TiNiCuLi (P4mm)

TiNiCuLi was modelled from TiNiCuZn (P4mm; itself made from NiZn by substitution) by replacing Zn by Li.

PBE: plane-wave DFT (GPAW), gave the structure
MACE-MPA-0: machine-learned potential, relaxed for itself

Computing times, on virtual CPUs of a shared server
Method | k-points | Work | Runs | Total CPU time
PBE (GPAW) | 12×12×6 | 5 cells of 4 atoms, relaxed | 35 | 2.5 h
MACE-MPA-0 | n/a | 5 cells of 4 atoms, relaxed, some with phonons and elastic constants | 131 | 1.3 min
This crystal was computed as one of a series. A total includes any relaxation, mostly from another method's geometry, and further runs for band edges, spin states, other properties or references, whose cells and meshes can differ.

The properties listed below are for a state with no moment on Ni. The Fermi velocity is from interpolated bands, which at times puts it 10 to 20% too low. The density of states is a broadened average over interpolated bands, and can be 20% or more from the value at the Fermi level itself. A review of the runs doubts the density of states, as the average over energy may be far from the value at the Fermi level itself, and can even change the other way.

The crystal is tetragonal (P4mm). Its primitive cell in POSCAR format:
TiNiCuLi
1.0
3.0096 0 0
0 3.0096 0
0 0 6.0094
Ti Ni Cu Li
1 1 1 1
Direct
0.5 0.5 0.2314
0 0 0.0186
0 0 0.4997
0.5 0.5 0.7503

Property | PBE | MACE-MPA-0
Formation energy (eV/atom) | −0.124 | −0.123
Volume per atom (Å³) | 13.61 | 14.04
Bulk modulus (GPa) | n/a | 50
Density of states at E_F (states/eV per atom) | 0.85 | n/a
Mean Fermi velocity (10⁵ m/s) | 3.2 | n/a

It has no band gap in PBE, and the states at the Fermi level are mainly Ti d and Ni d.

At 0 K, MACE-MPA-0 finds no imaginary vibration in a supercell of 16 atoms.